Hf2TiSnTe6S2 (P2/m)

Hf2TiSnTe6S2 was built from Hf2TiSnS8 (P2/m; itself made from SnS2 by substitution) by replacing 75% of the S by Te in an ordered pattern.

How was it computed?
VASP relaxed the cell in r2SCAN+D3(BJ), with PBE PAW potentials (S, Ti_sv, Sn_d, Te, Hf_pv), a 450 eV cutoff, Gaussian smearing of 0.1 eV. That geometry also served for SOGGA (VASP). A copy was also relaxed with rev-vdW-DF2 (VASP).

Computing times, on virtual CPUs of a shared Intel Xeon server
Method | k-points | One run
r2SCAN+D3(BJ) (VASP) | 4×8×4 | not given
r2SCAN+D3(BJ) (GPAW) | 4×8×4 | 7.9 min on 8 CPUs
rev-vdW-DF2 (VASP) | 4×8×4 | not given
SOGGA (VASP) | 4×8×4 | not given
HSE06+D3(BJ) (VASP) | 2×5×2 | not given
HSEsol (VASP) | 2×5×2 | not given
One run is the wall time to compute the 12-atom cell from scratch, at fixed geometry with those k-points, plus any analysis of its bands, orbitals and charges, which differs between methods.

The formation energy's elemental references include the S8 molecule. SOGGA is a GGA for solids, which keeps the gradient expansion to second order. The density of states is a broadened average over interpolated bands, and can be 20% or more from the value at the Fermi level itself.

Where are the atoms?
The crystal is monoclinic (P2/m). Its primitive cell in extended XYZ format, in Å:
12
Lattice="9.276 0 0.0795 0 3.8301 0 -0.1135 0 9.7985" pbc="T T T"
Te 4.796 1.915 7.099
Te 4.367 1.915 2.779
Te 7.072 0 4.8
Te 0.225 1.915 1.872
Te 8.938 1.915 8.006
Te 2.09 0 5.078
S 6.246 0 0.316
S 2.917 0 9.562
Ti 4.638 1.915 0.04
Sn -0.057 1.915 4.899
Hf 6.839 0 7.774
Hf 2.324 0 2.104

What is known of its stability?
Its r2SCAN+D3(BJ) energy of mixing from Hf2TiSnS8 and Hf2TiSnTe8 in the P2/m structure is +9 meV/atom.

What does the calculation predict?
Property | Method and value
Formation energy (eV/atom) | r2SCAN+D3(BJ) gives −0.888, rev-vdW-DF2 gives −0.771
Volume per atom (Å³) | r2SCAN+D3(BJ) gives 29.01, rev-vdW-DF2 gives 28.74
Density of states within 0.4 eV of E_F (states/eV per atom) | r2SCAN+D3(BJ) gives 0.30, rev-vdW-DF2 gives 0.42, SOGGA gives 0.38

It has no band gap in r2SCAN+D3(BJ), and the states at the Fermi level are mainly Te p and Ti d.